Relaxed structures from a DFT study of Sb on Mg's site in MgF2 (P42/mnm)

They can include metastable forms and reference structures, such as a clean host or a free molecule. Learned potentials proposed many of the starting structures, and made any amorphous part.

A periodic cell (F52Mg25Sb, charge -4, net moment 1 μB), relaxed in DD-RSH-CAM:
78
Lattice="9.2388 0 -3.0447 0 4.6194 -9.1341 4.6194 9.2388 0" pbc="T T T"
Mg 6.821 7.007 -10.6
F 10.081 8.4 -10.611
F 8.247 10.131 -10.604
Mg 11.496 11.557 -10.559
F 10.04 12.962 -10.517
F 8.256 5.972 -10.175
Mg 9.174 4.63 -9.271
Mg 4.496 4.655 -9.087
F 5.891 6.078 -9.071
F 10.617 6.142 -9.103
F 1.557 6.227 -9.144
Mg 9.172 9.276 -9.101
Mg 4.557 9.437 -9.149
F 10.587 10.661 -9.059
F 7.808 12.428 -9.095
F 3.299 7.9 -9.036
F 7.663 8.05 -9.027
F 7.775 3.22 -8.916
F 6.218 10.484 -8.72
F 5.441 3.726 -7.595
F 8.297 5.588 -7.595
Mg 2.278 6.966 -7.606
Mg 6.878 6.954 -7.62
Mg 11.508 6.958 -7.646
F 10.112 8.389 -7.616
F 12.923 10.135 -7.629
F 3.696 5.53 -7.513
F 5.467 8.309 -7.533
F 3.633 10.069 -7.489
F 8.43 10.21 -7.534
Mg 11.529 11.543 -7.511
Mg 7.04 11.589 -7.466
F 1.398 3.793 -6.995
F 10.518 6.114 -6.185
F 7.614 3.47 -6.111
Mg 9.185 4.648 -6.13
F 6.035 6.037 -6.101
F 3.192 7.845 -6.082
F 7.826 7.884 -6.14
Mg 9.223 9.274 -6.061
F 10.544 10.721 -6.051
Mg 4.647 4.633 -6.022
Mg 4.625 9.236 -6.043
F 6.087 10.601 -5.983
F 3.452 3.085 -5.924
F 8.278 1.382 -5.064
F 10.092 8.335 -4.657
F 10.039 3.736 -4.573
F 8.408 5.58 -4.642
Mg 11.441 6.859 -4.589
Mg 7.006 7.018 -4.587
F 5.545 8.32 -4.64
Mg 2.308 2.338 -4.52
Mg 6.868 2.417 -4.534
F 0.887 3.739 -4.474
F 5.478 3.747 -4.493
F 3.687 5.536 -4.546
F 8.323 10.097 -4.509
F 6.273 5.845 -3.359
F 8.114 7.697 -3.164
F 3.198 7.806 -3.206
F 3.283 3.176 -3.077
Sb 13.07 8.358 -3.055
F 1.427 1.508 -3.043
F 5.979 1.453 -3.025
F 7.731 3.308 -2.997
Mg 9.155 4.643 -3.046
Mg 9.277 9.198 -3.01
Mg 4.588 4.766 -2.932
F 10.469 6.023 -2.926
Mg 4.597 9.237 -2.844
F 6.062 8.368 -2.12
F 3.033 5.111 -1.602
F 3.737 0.947 -1.527
Mg 2.322 2.413 -1.509
F 5.41 3.667 -1.481
F 5.037 6.037 -1.5
Mg 6.772 6.808 -1.465

A periodic cell (F52Mg25Sb, charge -3), relaxed in DD-RSH-CAM:
78
Lattice="9.2388 0 -3.0447 0 4.6194 -9.1341 4.6194 9.2388 0" pbc="T T T"
Mg 6.885 6.818 -10.754
F 8.405 10.081 -10.659
F 10.191 8.321 -10.646
Mg 11.549 11.421 -10.564
F 10.051 12.755 -10.538
F 8.413 5.957 -10.135
Mg 9.286 4.572 -9.237
F 1.601 6.156 -9.172
F 3.326 7.851 -9.162
Mg 4.618 4.576 -9.14
F 5.978 6.02 -9.147
Mg 4.674 9.239 -9.123
Mg 9.259 9.159 -9.135
F 10.665 10.54 -9.063
F 6.039 10.693 -9.123
F 7.91 12.369 -9.113
F 7.739 8.004 -9.049
F 12.453 12.402 -8.958
Mg 6.982 6.902 -7.667
F 5.528 3.702 -7.634
F 3.766 5.502 -7.615
F 8.389 5.542 -7.574
Mg 2.329 6.883 -7.634
F 5.573 8.319 -7.605
F 10.165 8.298 -7.614
F 8.385 10.104 -7.623
F 12.994 10.084 -7.649
Mg 7.056 11.505 -7.572
Mg 11.585 11.489 -7.557
F 3.728 9.996 -7.542
F 1.464 3.715 -7.06
F 7.752 3.355 -6.165
Mg 4.66 4.635 -6.125
Mg 9.261 4.59 -6.129
F 10.676 5.986 -6.123
F 1.499 6.053 -6.056
F 6.053 6.061 -6.145
F 3.28 7.779 -6.117
F 7.882 7.798 -6.122
Mg 4.686 9.172 -6.056
Mg 9.244 9.213 -6.098
F 6.131 10.545 -6.084
F 10.541 10.695 -6.124
F 3.512 3.036 -5.965
F 8.216 1.232 -5.042
F 5.68 3.949 -4.675
F 10.195 8.321 -4.67
Mg 2.361 2.28 -4.575
Mg 6.868 2.423 -4.623
F 10.173 3.7 -4.613
F 3.752 5.476 -4.58
F 8.373 5.468 -4.599
Mg 2.357 6.887 -4.605
Mg 7 6.918 -4.572
Mg 11.591 6.851 -4.638
F 5.594 8.277 -4.616
F 8.318 10.009 -4.567
F 0.946 3.681 -4.521
F 5.52 2.027 -3.265
F 3.259 7.774 -3.209
F 1.465 1.43 -3.091
F 3.235 3.227 -3.058
F 7.825 3.198 -3.065
Mg 4.726 4.529 -3.065
Mg 9.27 4.532 -3.074
F 6.16 5.931 -3.066
F 10.644 5.899 -3.067
F 8.119 7.686 -3.15
Mg 9.464 9.259 -3.062
Sb 13.141 8.368 -2.978
Mg 4.645 9.211 -2.914
F 6.848 0.411 -2.683
F 5.991 8.283 -2.013
F 3.825 0.863 -1.564
Mg 2.362 2.271 -1.555
F 3.772 5.425 -1.594
Mg 7.105 6.904 -1.581
F 5.621 3.759 -1.467

A periodic cell (F52Mg25Sb, atomic moments summing to 0.6 μB), relaxed in r2SCAN:
78
Lattice="9.2388 0 -3.0447 0 4.6194 -9.1341 4.6194 9.2388 0" pbc="T T T"
F 10.134 12.942 -10.651
Mg 6.901 6.944 -10.636
F 10.155 8.336 -10.632
F 8.318 10.132 -10.643
Mg 11.472 11.485 -10.612
F 8.309 5.582 -10.326
Mg 4.634 9.283 -9.161
Mg 4.602 4.637 -9.136
F 10.657 6.04 -9.122
F 5.974 6.052 -9.12
F 1.502 6.199 -9.145
F 3.265 7.893 -9.145
F 7.8 7.874 -9.119
Mg 9.219 9.22 -9.117
F 10.592 10.622 -9.107
F 6 10.698 -9.144
F 7.808 12.484 -9.139
F 12.397 12.467 -9.12
Mg 9.237 4.611 -8.937
F 5.534 8.347 -7.653
F 12.947 10.183 -7.747
F 5.498 3.72 -7.636
F 3.695 5.542 -7.604
Mg 6.917 6.943 -7.607
Mg 11.546 6.936 -7.616
Mg 2.375 7.001 -7.579
F 10.142 8.326 -7.606
F 8.319 10.138 -7.624
F 3.694 10.154 -7.627
Mg 6.958 11.538 -7.584
Mg 11.518 11.559 -7.607
F 8.321 5.562 -7.521
F 0.964 3.582 -7.148
Mg 4.647 9.254 -6.158
F 3.298 3.184 -6.065
F 7.748 3.318 -6.123
Mg 4.628 4.625 -6.094
F 6.011 6.026 -6.098
F 10.612 6 -6.116
F 7.841 7.845 -6.088
F 3.241 7.871 -6.072
Mg 9.227 9.245 -6.091
F 6.104 10.553 -6.063
F 10.557 10.686 -6.12
Mg 9.205 4.617 -6.027
F 12.893 10.295 -5.038
F 5.532 8.309 -4.664
Mg 2.337 2.311 -4.579
Mg 6.896 2.333 -4.601
F 5.535 3.733 -4.561
F 10.159 3.718 -4.559
F 3.711 5.544 -4.581
Mg 6.935 6.929 -4.579
Mg 11.478 6.869 -4.609
F 10.157 8.328 -4.581
F 8.355 10.149 -4.551
F 8.319 5.525 -4.532
F 0.908 3.686 -4.436
Mg 4.619 9.259 -3.243
Sb 9.227 0.015 -3.064
F 1.46 1.402 -3.069
F 3.261 3.249 -3.078
Mg 4.634 4.651 -3.069
F 6.051 5.999 -3.066
F 3.196 7.831 -3.065
F 7.877 7.82 -3.066
F 6.043 1.388 -3.045
F 7.852 3.174 -3.04
Mg 9.218 4.588 -3.026
F 10.588 5.977 -3.042
F 12.347 7.672 -3.042
Mg 9.25 9.234 -3.049
F 5.544 8.288 -1.854
Mg 2.378 2.383 -1.574
F 3.697 5.535 -1.554
F 3.719 0.93 -1.534
F 5.535 3.739 -1.542
Mg 6.949 6.928 -1.548

A periodic cell (F52Mg25Sb, charge -2, atomic moments summing to 0.5 μB), relaxed in r2SCAN:
78
Lattice="9.2388 0 -3.0447 0 4.6194 -9.1341 4.6194 9.2388 0" pbc="T T T"
F 8.338 10.201 -10.675
Mg 6.854 7.024 -10.603
F 10.12 8.406 -10.611
Mg 11.498 11.594 -10.601
F 10.08 12.991 -10.568
F 8.152 5.686 -10.34
Mg 4.514 4.691 -9.109
Mg 9.228 4.665 -9.125
F 5.885 6.124 -9.088
F 10.62 6.09 -9.122
F 1.498 6.22 -9.131
F 7.793 7.913 -9.07
F 3.277 7.961 -9.117
Mg 9.17 9.303 -9.106
Mg 4.658 9.423 -9.138
F 10.605 10.671 -9.108
F 7.788 12.477 -9.095
F 12.411 12.498 -9.017
F 6.525 10.196 -8.905
F 12.922 10.188 -7.666
F 5.465 3.755 -7.628
F 3.681 5.581 -7.552
F 8.304 5.607 -7.59
Mg 2.292 7.006 -7.624
Mg 6.886 6.972 -7.591
Mg 11.524 6.982 -7.634
F 5.449 8.306 -7.568
F 10.14 8.378 -7.598
F 3.71 10.208 -7.568
Mg 11.503 11.575 -7.564
F 8.501 10.25 -7.511
Mg 7.021 11.505 -7.541
F 1.082 3.575 -7.209
F 7.675 3.439 -6.132
Mg 4.619 4.666 -6.083
Mg 9.186 4.67 -6.097
F 6.015 6.049 -6.055
F 10.545 6.1 -6.139
F 3.187 7.897 -6.086
F 7.819 7.885 -6.077
Mg 4.611 9.266 -6.09
F 3.332 3.197 -6.017
Mg 9.248 9.266 -6.047
F 6.112 10.55 -6.032
F 10.563 10.735 -6.048
F 8.276 1.279 -5.003
Mg 2.312 2.36 -4.574
Mg 6.892 2.433 -4.564
F 10.127 3.797 -4.589
F 8.296 5.549 -4.564
F 3.667 5.564 -4.587
Mg 11.456 6.897 -4.596
F 5.5 8.337 -4.615
F 10.126 8.349 -4.586
F 0.909 3.784 -4.52
F 5.502 3.786 -4.535
Mg 6.92 6.981 -4.518
F 8.328 10.152 -4.516
F 1.378 1.557 -3.113
F 3.255 3.212 -3.076
Mg 4.551 4.668 -3.053
F 8.02 7.717 -3.086
F 3.222 7.839 -3.089
Sb 13.162 8.601 -3.061
Mg 4.645 9.332 -3.056
F 6.042 1.415 -3.035
F 7.782 3.293 -3.006
Mg 9.217 4.64 -3.035
F 5.993 6.01 -3.046
F 10.594 6.039 -3.013
Mg 9.233 9.235 -3.016
F 5.977 8.518 -2.014
F 3.426 5.361 -1.639
F 3.719 0.974 -1.546
Mg 2.29 2.369 -1.525
F 5.493 3.809 -1.536
Mg 6.835 6.922 -1.453
F 4.92 6.848 -0.588
